Relaxed structures: ZnSnAs2

In ZnSnAs2, one Zn atom in 8 was replaced by Mn or Te. All runs used one cell of 32 atoms, in which the atoms and the lattice relaxed.

Mn substituting for Zn in ZnSnAs2 (I-42d), 1 in 8, spin-polarized, relaxed in r2SCAN:
{"group": "I-4", "cell": {"a": 8.321, "c": 23.524}, "sites": [["As", "8g", 0.0111, 0.2379, 0.5628], ["As", "8g", 0.0113, 0.7424, 0.814], ["As", "8g", 0.0115, 0.7386, 0.3123], ["As", "8g", 0.0116, 0.2399, 0.0617], ["Mn", "2d", 0, 0.5, 0.75], ["Sn", "4e", 0, 0, 0.2497], ["Sn", "4f", 0, 0.5, 0.501], ["Sn", "8g", 0.2486, 0.7487, 0.1246], ["Zn", "2a", 0, 0, 0], ["Zn", "2b", 0, 0, 0.5], ["Zn", "2c", 0, 0.5, 0.25], ["Zn", "8g", 0.2484, 0.7489, 0.3756]]}

Mn substituting for Zn in ZnSnAs2 (I-42d), 1 in 8, spin-polarized, relaxed in PBEsol:
{"group": "I-4", "cell": {"a": 8.28, "c": 23.435}, "sites": [["As", "8g", 0.0127, 0.7373, 0.3124], ["As", "8g", 0.0127, 0.237, 0.5626], ["As", "8g", 0.0128, 0.2378, 0.0622], ["As", "8g", 0.0129, 0.7378, 0.813], ["Mn", "2d", 0, 0.5, 0.75], ["Sn", "4e", 0, 0, 0.2499], ["Sn", "4f", 0, 0.5, 0.5004], ["Sn", "8g", 0.2495, 0.2504, 0.3752], ["Zn", "2a", 0, 0, 0], ["Zn", "2b", 0, 0, 0.5], ["Zn", "2c", 0, 0.5, 0.25], ["Zn", "8g", 0.2491, 0.7495, 0.3753]]}

Mn substituting for Zn in ZnSnAs2 (I-42d), 1 in 8, spin-polarized, relaxed in HSE06:
{"group": "I-4", "cell": {"a": 8.347, "c": 23.614}, "sites": [["As", "8g", 0.0093, 0.2395, 0.5628], ["As", "8g", 0.0096, 0.7453, 0.8144], ["As", "8g", 0.0098, 0.7402, 0.3123], ["As", "8g", 0.0099, 0.2419, 0.0616], ["Mn", "2d", 0, 0.5, 0.75], ["Sn", "4e", 0, 0, 0.2497], ["Sn", "4f", 0, 0.5, 0.5011], ["Sn", "8g", 0.2484, 0.7484, 0.1245], ["Zn", "2a", 0, 0, 0], ["Zn", "2b", 0, 0, 0.5], ["Zn", "2c", 0, 0.5, 0.25], ["Zn", "8g", 0.2482, 0.7488, 0.3756]]}

Mn substituting for Zn in ZnSnAs2 (I-42d), 1 in 8, spin-polarized, relaxed in HISS:
{"group": "I-4", "cell": {"a": 8.295, "c": 23.453}, "sites": [["As", "8g", 0.0087, 0.2397, 0.5629], ["As", "8g", 0.0092, 0.747, 0.8148], ["As", "8g", 0.0094, 0.7407, 0.3122], ["As", "8g", 0.0095, 0.2427, 0.0615], ["Mn", "2d", 0, 0.5, 0.75], ["Sn", "4e", 0, 0, 0.2496], ["Sn", "4f", 0, 0.5, 0.5014], ["Sn", "8g", 0.248, 0.7481, 0.1245], ["Zn", "2a", 0, 0, 0], ["Zn", "2b", 0, 0, 0.5], ["Zn", "2c", 0, 0.5, 0.25], ["Zn", "8g", 0.2478, 0.7485, 0.3758]]}

Te substituting for Zn in ZnSnAs2 (I-42d), 1 in 8, spin-polarized, relaxed in r2SCAN:
{"group": "I-4", "cell": {"a": 8.389, "c": 23.941}, "sites": [["As", "8g", 0.0086, 0.2344, 0.5638], ["As", "8g", 0.0112, 0.7342, 0.3124], ["As", "8g", 0.0141, 0.7706, 0.822], ["As", "8g", 0.0144, 0.2436, 0.0588], ["Sn", "4e", 0, 0, 0.2526], ["Sn", "4f", 0, 0.5, 0.5046], ["Sn", "8g", 0.2417, 0.7426, 0.1222], ["Te", "2d", 0, 0.5, 0.75], ["Zn", "2a", 0, 0, 0], ["Zn", "2b", 0, 0, 0.5], ["Zn", "2c", 0, 0.5, 0.25], ["Zn", "8g", 0.2366, 0.7477, 0.3787]]}

Te substituting for Zn in ZnSnAs2 (I-42d), 1 in 8, spin-polarized, relaxed in PBEsol:
{"group": "I-4", "cell": {"a": 8.352, "c": 23.834}, "sites": [["As", "8g", 0.01, 0.2334, 0.5635], ["As", "8g", 0.0123, 0.7322, 0.3126], ["As", "8g", 0.0153, 0.2415, 0.0591], ["As", "8g", 0.0159, 0.7692, 0.8215], ["Sn", "4e", 0, 0, 0.2536], ["Sn", "4f", 0, 0.5, 0.5041], ["Sn", "8g", 0.2426, 0.7429, 0.1222], ["Te", "2d", 0, 0.5, 0.75], ["Zn", "2a", 0, 0, 0], ["Zn", "2b", 0, 0, 0.5], ["Zn", "2c", 0, 0.5, 0.25], ["Zn", "8g", 0.2361, 0.7481, 0.3787]]}

Te substituting for Zn in ZnSnAs2 (I-42d), 1 in 8, spin-polarized, relaxed in HSE06:
{"group": "I-4", "cell": {"a": 8.408, "c": 24.001}, "sites": [["As", "8g", 0.0068, 0.2367, 0.5639], ["As", "8g", 0.0092, 0.7369, 0.3124], ["As", "8g", 0.0122, 0.7702, 0.821], ["As", "8g", 0.0125, 0.2454, 0.0591], ["Sn", "4e", 0, 0, 0.2524], ["Sn", "4f", 0, 0.5, 0.5044], ["Sn", "8g", 0.2419, 0.7434, 0.1224], ["Te", "2d", 0, 0.5, 0.75], ["Zn", "2a", 0, 0, 0], ["Zn", "2b", 0, 0, 0.5], ["Zn", "2c", 0, 0.5, 0.25], ["Zn", "8g", 0.2374, 0.748, 0.3784]]}
